Relaxed structures: Cd2SSe

One point defect at a time was put into Cd2SSe: S vacancy; Se vacancy; Cd vacancy (next to 3 S and 1 Se). The perfect cell has 36 atoms. Its lattice was held, and the atoms relaxed.

A neutral S vacancy in Cd2SSe (P3m1), 36-atom cell, relaxed in PBEsol (Quantum ESPRESSO):
{"group": "R3m", "cell": {"a": 12.646, "c": 20.649}, "sites": [["Cd", "3a", 0, 0, 0.2129], ["Cd", "3a", 0, 0, 0.5007], ["Cd", "3a", 0, 0, 0.8376], ["Cd", "9b", 0.1068, 0.2136, 0.3212], ["Cd", "9b", 0.1096, 0.2193, 0.0024], ["Cd", "9b", 0.111, 0.2221, 0.662], ["Cd", "18c", 0.0023, 0.3339, 0.1673], ["S", "3a", 0, 0, 0.6229], ["S", "3a", 0, 0, 0.9603], ["S", "18c", 0.001, 0.3367, 0.6247], ["Se", "9b", 0.1025, 0.205, 0.1323], ["Se", "9b", 0.1102, 0.2204, 0.451], ["Se", "9b", 0.1108, 0.2216, 0.7898]]}

A neutral Se vacancy in Cd2SSe (P3m1), 36-atom cell, relaxed in PBEsol (Quantum ESPRESSO):
{"group": "R3m", "cell": {"a": 12.646, "c": 20.649}, "sites": [["Cd", "3a", 0, 0, 0.1162], ["Cd", "3a", 0, 0, 0.4427], ["Cd", "3a", 0, 0, 0.7394], ["Cd", "9b", 0.1625, 0.0813, 0.946], ["Cd", "9b", 0.2176, 0.4352, 0.2772], ["Cd", "9b", 0.2193, 0.4386, 0.9498], ["Cd", "18c", 0.0058, 0.3365, 0.7764], ["S", "9b", 0.216, 0.108, 0.0694], ["S", "9b", 0.2197, 0.4394, 0.4018], ["S", "9b", 0.2214, 0.4428, 0.0736], ["Se", "3a", 0, 0, 0.2432], ["Se", "3a", 0, 0, 0.5725], ["Se", "18c", 0.0176, 0.3463, 0.5712]]}
